Relaxed structures: MgRuO4

One point defect at a time was put into MgRuO4: Mg vacancy; Ru-on-Mg antisite. The perfect cell has 24 atoms. Its lattice was held, and the atoms relaxed.

MgRuO4 (Pnc2), relaxed in PBEsol:
{"group": "Pnc2", "cell": {"a": 5.083, "b": 4.478, "c": 5.51}, "sites": [["Mg", "2a", 0, 0, 0.9989], ["O", "4c", 0.1926, 0.7136, 0.2149], ["O", "4c", 0.3495, 0.2446, 0.9569], ["Ru", "2b", 0.5, 0, 0.6958]]}

MgRuO4 (Pnc2), relaxed in r2SCAN+D3(BJ)-ATM:
{"group": "Pnc2", "cell": {"a": 5.022, "b": 4.486, "c": 5.554}, "sites": [["Mg", "2a", 0, 0, 0.0019], ["O", "4c", 0.192, 0.7135, 0.219], ["O", "4c", 0.3475, 0.2449, 0.9556], ["Ru", "2b", 0.5, 0, 0.687]]}

A neutral Mg vacancy in MgRuO4 (Pnc2), 24-atom cell, relaxed in r2SCAN:
23
Lattice="-5.0344 -4.4928 0 5.0344 -4.4928 0 0 4.4928 5.5608" pbc="T T T"
O -3.209 -5.617 0.275
O 1.704 -5.615 0.27
O -1.704 -3.37 0.27
O 3.209 -3.368 0.275
O -1.018 -5.385 1.539
O 1.018 -3.6 1.539
O -3.967 -3.438 1.573
O -1.067 -1.055 1.573
Ru -2.62 -4.514 1.76
Ru 2.62 -4.471 1.76
Mg 0.025 -6.597 2.749
Mg -0.025 -2.389 2.749
O 3.372 -3.33 3
O 1.663 -1.163 3
O -1.764 -3.406 3.067
O -3.271 -1.087 3.067
O 1.111 -3.204 4.271
O -0.958 -1.337 4.289
O 3.923 -1.288 4.271
O 0.958 1.337 4.289
Ru -2.517 -2.246 4.597
Ru 2.517 -2.246 4.616
Mg 0 0 5.515

A neutral Mg vacancy in MgRuO4 (Pnc2), 24-atom cell, relaxed in PBEsol:
23
Lattice="-5.0831 -4.4776 0 5.0831 -4.4776 0 0 4.4776 5.5104" pbc="T T T"
O -3.21 -5.588 0.25
O 1.737 -5.59 0.264
O -1.737 -3.365 0.264
O 3.21 -3.367 0.25
O -1.024 -5.375 1.556
O 1.024 -3.58 1.556
O -4.004 -3.427 1.621
O -1.079 -1.051 1.621
Ru -2.646 -4.522 1.691
Ru 2.646 -4.433 1.691
Mg 0.033 -6.568 2.75
Mg -0.033 -2.387 2.75
O -1.785 -3.394 3.037
O 3.386 -3.297 2.958
O 1.697 -1.181 2.958
O -3.298 -1.084 3.037
O 1.125 -3.211 4.245
O 3.958 -1.266 4.245
O -0.951 -1.319 4.27
O 0.951 1.319 4.27
Ru -2.542 -2.239 4.466
Ru 2.542 -2.239 4.544
Mg 0 0 5.475

A neutral Ru-on-Mg antisite in MgRuO4 (Pnc2), 24-atom cell, relaxed in r2SCAN:
24
Lattice="-5.0344 -4.4928 0 5.0344 -4.4928 0 0 4.4928 5.5608" pbc="T T T"
Mg 0 -4.493 0.005
Ru 0 0 0.007
O -3.35 -5.555 0.231
O 3.35 -3.431 0.231
O 1.732 -5.586 0.277
O -1.732 -3.399 0.277
O -4.108 -3.585 1.46
O -0.927 -0.908 1.46
O -0.948 -5.51 1.564
O 0.948 -3.475 1.564
Ru -2.45 -4.504 1.759
Ru 2.45 -4.482 1.759
Mg 0.003 -2.178 2.773
Mg -0.003 2.178 2.773
O -1.733 -3.318 3.003
O -3.301 -1.174 3.003
O 3.258 -3.346 3.066
O 1.776 -1.146 3.066
O -0.982 -1.249 4.332
O 0.982 1.249 4.332
O 0.841 -3.248 4.406
O 4.193 -1.245 4.406
Ru -2.517 -2.246 4.468
Ru 2.517 -2.246 4.535

A neutral Ru-on-Mg antisite in MgRuO4 (Pnc2), 24-atom cell, relaxed in PBEsol:
24
Lattice="-5.0831 -4.4776 0 5.0831 -4.4776 0 0 4.4776 5.5104" pbc="T T T"
Mg 0 -4.478 0.016
Ru 0 0 0.015
O -3.393 -5.53 0.226
O 3.393 -3.425 0.226
O 1.76 -5.565 0.273
O -1.76 -3.39 0.273
O -4.147 -3.571 1.453
O -0.936 -0.907 1.453
O -0.957 -5.486 1.563
O 0.957 -3.469 1.563
Ru -2.482 -4.492 1.72
Ru 2.482 -4.463 1.72
Mg 0 -2.175 2.756
Mg 0 2.175 2.756
O -1.761 -3.315 2.982
O 3.288 -3.335 3.029
O -3.322 -1.163 2.982
O 1.795 -1.143 3.029
O -0.994 -1.244 4.308
O 0.994 1.244 4.308
O 0.868 -3.24 4.366
Ru -2.542 -2.239 4.403
O 4.215 -1.238 4.366
Ru 2.542 -2.239 4.476

A neutral Ru-on-Mg antisite in MgRuO4 (Pnc2), 24-atom cell, relaxed in r2SCAN+D3(BJ)-ATM:
24
Lattice="-5.0217 -4.4856 0 5.0217 -4.4856 0 0 4.4856 5.5543" pbc="T T T"
Mg 0 -4.486 0.005
Ru 0 0 0.006
O -3.341 -5.546 0.231
O 3.341 -3.425 0.231
O 1.725 -5.578 0.279
O -1.725 -3.393 0.279
O -4.097 -3.576 1.458
O -0.925 -0.91 1.458
O -0.944 -5.505 1.561
O 0.944 -3.466 1.561
Ru -2.442 -4.497 1.758
Ru 2.442 -4.474 1.758
Mg 0.002 -2.174 2.77
Mg -0.002 2.174 2.77
O -1.726 -3.313 3.001
O -3.296 -1.172 3.001
O 3.251 -3.342 3.063
O 1.771 -1.144 3.063
O -0.978 -1.244 4.326
O 0.978 1.244 4.326
O 0.838 -3.243 4.399
O 4.183 -1.242 4.399
Ru -2.511 -2.243 4.464
Ru 2.511 -2.243 4.529
